Relaxed structures: Nb3Au

Films of Nb3Au with (110) faces were cut to different thicknesses. Each has the bulk's composition, and bare surfaces. The in-plane lattice was held at the bulk's, and all atoms relaxed.

The (110) surface of Nb3Au (P4/mmm), 4.8 Å film, relaxed in r2SCAN:
8
Lattice="6.2462 0 0 0 4.7784 0 0 0 15.3768" pbc="T T F"
Au 3.123 2.389 6.463
Nb 1.448 0 6.626
Nb 4.798 0 6.626
Nb 0 2.389 6.594
Nb 0 0 8.783
Nb 1.448 2.389 8.751
Nb 4.798 2.389 8.751
Au 3.123 0 8.914

The (110) surface of Nb3Au (P4/mmm), 4.8 Å film, relaxed in PBEsol:
8
Lattice="6.1643 0 0 0 4.7509 0 0 0 15.3768" pbc="T T F"
Au 3.082 2.375 6.482
Nb 1.444 0 6.611
Nb 4.72 0 6.611
Nb 0 2.375 6.604
Nb 0 0 8.773
Nb 1.444 2.375 8.765
Nb 4.72 2.375 8.765
Au 3.082 0 8.895

The (110) surface of Nb3Au (P4/mmm), 7.1 Å film, relaxed in r2SCAN:
12
Lattice="6.2462 0 0 0 4.7784 0 0 0 17.7537" pbc="T T F"
Nb 1.383 0 6.549
Nb 4.863 0 6.549
Au 3.123 2.389 6.515
Nb 0 2.389 6.626
Nb 0 0 8.877
Au 3.123 0 8.877
Nb 1.509 2.389 8.877
Nb 4.738 2.389 8.877
Nb 0 2.389 11.128
Nb 1.383 0 11.204
Nb 4.863 0 11.204
Au 3.123 2.389 11.239

The (110) surface of Nb3Au (P4/mmm), 7.1 Å film, relaxed in PBEsol:
12
Lattice="6.1643 0 0 0 4.7509 0 0 0 17.7537" pbc="T T F"
Au 3.082 2.375 6.519
Nb 1.388 0 6.562
Nb 4.777 0 6.562
Nb 0 2.375 6.632
Nb 0 0 8.877
Au 3.082 0 8.877
Nb 1.497 2.375 8.877
Nb 4.668 2.375 8.877
Nb 0 2.375 11.122
Nb 1.388 0 11.192
Nb 4.777 0 11.192
Au 3.082 2.375 11.234

The (110) surface of Nb3Au (P4/mmm), 9.5 Å film, relaxed in r2SCAN:
16
Lattice="6.2462 0 0 0 4.7784 0 0 0 20.1305" pbc="T T F"
Au 3.123 2.389 6.455
Nb 1.431 0 6.595
Nb 4.815 0 6.595
Nb 0 2.389 6.576
Nb 1.501 2.389 8.789
Nb 4.745 2.389 8.789
Nb 0 0 8.897
Au 3.123 0 9.012
Au 3.123 2.389 11.118
Nb 0 2.389 11.233
Nb 1.501 0 11.342
Nb 4.745 0 11.342
Nb 1.431 2.389 13.536
Nb 4.815 2.389 13.536
Nb 0 0 13.555
Au 3.123 0 13.675

The (110) surface of Nb3Au (P4/mmm), 9.5 Å film, relaxed in PBEsol:
16
Lattice="6.1643 0 0 0 4.7509 0 0 0 20.1305" pbc="T T F"
Au 3.082 2.375 6.473
Nb 1.431 0 6.612
Nb 4.733 0 6.612
Nb 0 2.375 6.59
Nb 1.488 2.375 8.804
Nb 4.677 2.375 8.804
Nb 0 0 8.901
Au 3.082 0 9.005
Au 3.082 2.375 11.125
Nb 0 2.375 11.229
Nb 1.488 0 11.327
Nb 4.677 0 11.327
Nb 0 0 13.541
Nb 1.431 2.375 13.519
Nb 4.733 2.375 13.519
Au 3.082 0 13.658

The (110) surface of Nb3Au (P4/mmm), 11.9 Å film, relaxed in r2SCAN:
20
Lattice="6.2462 0 0 0 4.7784 0 0 0 22.5073" pbc="T T F"
Au 3.123 2.389 6.505
Nb 1.392 0 6.551
Nb 4.854 0 6.551
Nb 0 2.389 6.613
Nb 1.504 2.389 8.846
Nb 4.743 2.389 8.846
Nb 0 0 8.873
Au 3.123 0 8.886
Nb 1.488 0 11.254
Nb 4.758 0 11.254
Nb 0 2.389 11.254
Au 3.123 2.389 11.254
Nb 0 0 13.634
Au 3.123 0 13.622
Nb 1.504 2.389 13.661
Nb 4.743 2.389 13.661
Nb 0 2.389 15.895
Nb 1.392 0 15.956
Nb 4.854 0 15.956
Au 3.123 2.389 16.002

The (110) surface of Nb3Au (P4/mmm), 11.9 Å film, relaxed in PBEsol:
20
Lattice="6.1643 0 0 0 4.7509 0 0 0 22.5073" pbc="T T F"
Au 3.082 2.375 6.527
Nb 1.394 0 6.575
Nb 4.77 0 6.575
Nb 0 2.375 6.631
Nb 0 0 8.885
Au 3.082 0 8.897
Nb 1.49 2.375 8.866
Nb 4.674 2.375 8.866
Nb 1.476 0 11.254
Nb 4.688 0 11.254
Nb 0 2.375 11.254
Au 3.082 2.375 11.254
Nb 0 0 13.623
Au 3.082 0 13.61
Nb 1.49 2.375 13.642
Nb 4.674 2.375 13.642
Nb 1.394 0 15.933
Nb 4.77 0 15.933
Nb 0 2.375 15.876
Au 3.082 2.375 15.981
